Relaxed structures: InMn2Rh3

A uniaxial stress strained InMn2Rh3 along [001]. Positive strain is tensile. The atoms and the rest of the lattice relaxed, so that the only stress is the imposed one.

InMn2Rh3 (P4/mmm), spin-polarized, relaxed in PBEsol (VASP):
{"group": "P4/mmm", "cell": {"a": 3.051, "c": 9.216}, "sites": [["In", "1a", 0, 0, 0], ["Mn", "2g", 0, 0, 0.3418], ["Rh", "1d", 0.5, 0.5, 0.5], ["Rh", "2h", 0.5, 0.5, 0.1857]]}

InMn2Rh3 (P4/mmm), spin-polarized, relaxed in LAK (VASP):
{"group": "P4/mmm", "cell": {"a": 3.16, "c": 9.484}, "sites": [["In", "1a", 0, 0, 0], ["Mn", "2g", 0, 0, 0.3414], ["Rh", "1d", 0.5, 0.5, 0.5], ["Rh", "2h", 0.5, 0.5, 0.1781]]}

InMn2Rh3 (P4/mmm), -1.6% uniaxial strain along [001], spin-polarized, relaxed in PBEsol (VASP):
{"group": "P4/mmm", "cell": {"a": 3.069, "c": 9.069}, "sites": [["In", "1a", 0, 0, 0], ["Mn", "2g", 0, 0, 0.3413], ["Rh", "1d", 0.5, 0.5, 0.5], ["Rh", "2h", 0.5, 0.5, 0.1847]]}

InMn2Rh3 (P4/mmm), -1.6% uniaxial strain along [001], spin-polarized, relaxed in LAK (VASP):
{"group": "P4/mmm", "cell": {"a": 3.177, "c": 9.331}, "sites": [["In", "1a", 0, 0, 0], ["Mn", "2g", 0, 0, 0.3413], ["Rh", "1d", 0.5, 0.5, 0.5], ["Rh", "2h", 0.5, 0.5, 0.1774]]}

InMn2Rh3 (P4/mmm), -0.8% uniaxial strain along [001], spin-polarized, relaxed in PBEsol (VASP):
{"group": "P4/mmm", "cell": {"a": 3.06, "c": 9.142}, "sites": [["In", "1a", 0, 0, 0], ["Mn", "2g", 0, 0, 0.3416], ["Rh", "1d", 0.5, 0.5, 0.5], ["Rh", "2h", 0.5, 0.5, 0.1852]]}

InMn2Rh3 (P4/mmm), -0.8% uniaxial strain along [001], spin-polarized, relaxed in LAK (VASP):
{"group": "P4/mmm", "cell": {"a": 3.169, "c": 9.407}, "sites": [["In", "1a", 0, 0, 0], ["Mn", "2g", 0, 0, 0.3414], ["Rh", "1d", 0.5, 0.5, 0.5], ["Rh", "2h", 0.5, 0.5, 0.1777]]}

InMn2Rh3 (P4/mmm), +0.8% uniaxial strain along [001], spin-polarized, relaxed in PBEsol (VASP):
{"group": "P4/mmm", "cell": {"a": 3.042, "c": 9.29}, "sites": [["In", "1a", 0, 0, 0], ["Mn", "2g", 0, 0, 0.3421], ["Rh", "1d", 0.5, 0.5, 0.5], ["Rh", "2h", 0.5, 0.5, 0.1862]]}

InMn2Rh3 (P4/mmm), +0.8% uniaxial strain along [001], spin-polarized, relaxed in LAK (VASP):
{"group": "P4/mmm", "cell": {"a": 3.152, "c": 9.558}, "sites": [["In", "1a", 0, 0, 0], ["Mn", "2g", 0, 0, 0.3415], ["Rh", "1d", 0.5, 0.5, 0.5], ["Rh", "2h", 0.5, 0.5, 0.1784]]}

InMn2Rh3 (P4/mmm), +1.6% uniaxial strain along [001], spin-polarized, relaxed in PBEsol (VASP):
{"group": "P4/mmm", "cell": {"a": 3.033, "c": 9.364}, "sites": [["In", "1a", 0, 0, 0], ["Mn", "2g", 0, 0, 0.3423], ["Rh", "1d", 0.5, 0.5, 0.5], ["Rh", "2h", 0.5, 0.5, 0.1868]]}

InMn2Rh3 (P4/mmm), +1.6% uniaxial strain along [001], spin-polarized, relaxed in LAK (VASP):
{"group": "P4/mmm", "cell": {"a": 3.144, "c": 9.634}, "sites": [["In", "1a", 0, 0, 0], ["Mn", "2g", 0, 0, 0.3415], ["Rh", "1d", 0.5, 0.5, 0.5], ["Rh", "2h", 0.5, 0.5, 0.1787]]}

InMn2Rh3 (P4/mmm), +1.6% uniaxial strain along [001], other dimensions held, spin-polarized, relaxed in PBEsol (VASP):
{"group": "P4/mmm", "cell": {"a": 3.051, "c": 9.364}, "sites": [["In", "1a", 0, 0, 0], ["Mn", "2g", 0, 0, 0.3422], ["Rh", "1d", 0.5, 0.5, 0.5], ["Rh", "2h", 0.5, 0.5, 0.1865]]}

InMn2Rh3 (P4/mmm), +1.6% uniaxial strain along [001], other dimensions held, spin-polarized, relaxed in LAK (VASP):
{"group": "P4/mmm", "cell": {"a": 3.161, "c": 9.634}, "sites": [["In", "1a", 0, 0, 0], ["Mn", "2g", 0, 0, 0.3414], ["Rh", "1d", 0.5, 0.5, 0.5], ["Rh", "2h", 0.5, 0.5, 0.1783]]}
